Relaxed structures: C5H6N2O5

In C5H6N2O5, every O atom was replaced by S or Te. Each began in the structure of C5H6N2O5, and the atoms and the lattice relaxed within its symmetry.

C5H6N2O5 (P-1), relaxed in HSE06+D3 (VASP):
{"group": "P-1", "cell": {"a": 5.868, "b": 6.753, "c": 9.499, "alpha": 73.92, "beta": 72.46, "gamma": 69.48}, "sites": [["C", "2i", 0.0664, 0.1724, 0.7933], ["C", "2i", 0.2844, 0.1602, 0.1997], ["C", "2i", 0.3236, 0.2889, 0.5516], ["C", "2i", 0.4601, 0.8622, 0.3995], ["C", "2i", 0.4931, 0.9882, 0.2612], ["H", "2i", 0.0598, 0.599, 0.3795], ["H", "2i", 0.0732, 0.7021, 0.7599], ["H", "2i", 0.2569, 0.9321, 0.9376], ["H", "2i", 0.277, 0.8747, 0.4725], ["H", "2i", 0.301, 0.4639, 0.9062], ["H", "2i", 0.4413, 0.5405, 0.7364], ["N", "2i", 0.1, 0.291, 0.6505], ["N", "2i", 0.2778, 0.0287, 0.8321], ["O", "2i", 0.0647, 0.1765, 0.2891], ["O", "2i", 0.1423, 0.8049, 0.1227], ["O", "2i", 0.2812, 0.5349, 0.8048], ["O", "2i", 0.3277, 0.4129, 0.4268], ["O", "2i", 0.3313, 0.2714, 0.0759]]}

C5H6N2O5 (P-1), relaxed in r2SCAN+D3(BJ)-ATM (our DFT code):
{"group": "P-1", "cell": {"a": 5.827, "b": 6.678, "c": 9.444, "alpha": 75.27, "beta": 73.04, "gamma": 70.51}, "sites": [["C", "2i", 0.0644, 0.1732, 0.7917], ["C", "2i", 0.2861, 0.1563, 0.2013], ["C", "2i", 0.3252, 0.2883, 0.55], ["C", "2i", 0.4595, 0.861, 0.4009], ["C", "2i", 0.4931, 0.9863, 0.263], ["H", "2i", 0.0595, 0.6007, 0.3811], ["H", "2i", 0.0679, 0.7058, 0.7596], ["H", "2i", 0.2564, 0.9351, 0.9351], ["H", "2i", 0.2761, 0.8736, 0.4737], ["H", "2i", 0.2987, 0.4666, 0.9087], ["H", "2i", 0.4381, 0.5408, 0.7407], ["N", "2i", 0.0996, 0.2894, 0.6486], ["N", "2i", 0.277, 0.0303, 0.8301], ["O", "2i", 0.0651, 0.1737, 0.2911], ["O", "2i", 0.1436, 0.8047, 0.1241], ["O", "2i", 0.2772, 0.5347, 0.8078], ["O", "2i", 0.33, 0.4111, 0.426], ["O", "2i", 0.3331, 0.2653, 0.0777]]}

C5H6N2S5 (P-1), relaxed in rVV10 (our DFT code):
{"group": "P-1", "cell": {"a": 7.1, "b": 7.7, "c": 10.397, "alpha": 102.84, "beta": 96.82, "gamma": 112.85}, "sites": [["C", "2i", 0.0422, 0.8586, 0.7688], ["C", "2i", 0.1634, 0.8517, 0.557], ["C", "2i", 0.2189, 0.1631, 0.7134], ["C", "2i", 0.2421, 0.0608, 0.5941], ["C", "2i", 0.3019, 0.3805, 0.7592], ["H", "2i", 0.0055, 0.3907, 0.3796], ["H", "2i", 0.1151, 0.1387, 0.8901], ["H", "2i", 0.2454, 0.9282, 0.0628], ["H", "2i", 0.3067, 0.8839, 0.2421], ["H", "2i", 0.3275, 0.137, 0.5285], ["H", "2i", 0.4787, 0.6836, 0.7183], ["N", "2i", 0.0594, 0.7626, 0.6451], ["N", "2i", 0.1191, 0.0596, 0.7969], ["S", "2i", 0.0663, 0.2684, 0.1264], ["S", "2i", 0.1957, 0.717, 0.4166], ["S", "2i", 0.2998, 0.5027, 0.911], ["S", "2i", 0.4024, 0.4914, 0.6372], ["S", "2i", 0.4184, 0.986, 0.1636]]}

C5H6N2S5 (P-1), relaxed in r2SCAN+D3(BJ) (our DFT code):
{"group": "P-1", "cell": {"a": 7.127, "b": 7.753, "c": 10.456, "alpha": 103.12, "beta": 96.47, "gamma": 113.85}, "sites": [["C", "2i", 0.0413, 0.8595, 0.7669], ["C", "2i", 0.1629, 0.8518, 0.5579], ["C", "2i", 0.2178, 0.1613, 0.7115], ["C", "2i", 0.2412, 0.0601, 0.5938], ["C", "2i", 0.3005, 0.3786, 0.7572], ["H", "2i", 0.0043, 0.3881, 0.3788], ["H", "2i", 0.1148, 0.1386, 0.8855], ["H", "2i", 0.2518, 0.9355, 0.0644], ["H", "2i", 0.3027, 0.8822, 0.2381], ["H", "2i", 0.3255, 0.1359, 0.5285], ["H", "2i", 0.4728, 0.6795, 0.7164], ["N", "2i", 0.0598, 0.7639, 0.6454], ["N", "2i", 0.1185, 0.0591, 0.794], ["S", "2i", 0.0685, 0.2647, 0.1297], ["S", "2i", 0.1946, 0.7183, 0.4197], ["S", "2i", 0.298, 0.4978, 0.9073], ["S", "2i", 0.3984, 0.4886, 0.6369], ["S", "2i", 0.4197, 0.9879, 0.1649]]}

C5H6N2S5 (P-1), relaxed in r2SCAN+D3(BJ)-ATM (our DFT code):
{"group": "P-1", "cell": {"a": 7.178, "b": 7.778, "c": 10.461, "alpha": 103.13, "beta": 96.51, "gamma": 113.75}, "sites": [["C", "2i", 0.0423, 0.8596, 0.767], ["C", "2i", 0.1627, 0.851, 0.5579], ["C", "2i", 0.2181, 0.1598, 0.7113], ["C", "2i", 0.2411, 0.0586, 0.5937], ["C", "2i", 0.3003, 0.3764, 0.7569], ["H", "2i", 0.0034, 0.3875, 0.3786], ["H", "2i", 0.1155, 0.138, 0.8852], ["H", "2i", 0.2537, 0.9393, 0.0661], ["H", "2i", 0.3044, 0.8849, 0.239], ["H", "2i", 0.325, 0.1337, 0.5284], ["H", "2i", 0.4712, 0.6759, 0.7159], ["N", "2i", 0.0605, 0.7639, 0.6455], ["N", "2i", 0.1194, 0.0585, 0.7939], ["S", "2i", 0.0668, 0.2635, 0.1296], ["S", "2i", 0.1932, 0.7174, 0.4195], ["S", "2i", 0.2975, 0.4954, 0.9068], ["S", "2i", 0.3973, 0.4858, 0.6365], ["S", "2i", 0.4204, 0.99, 0.1659]]}
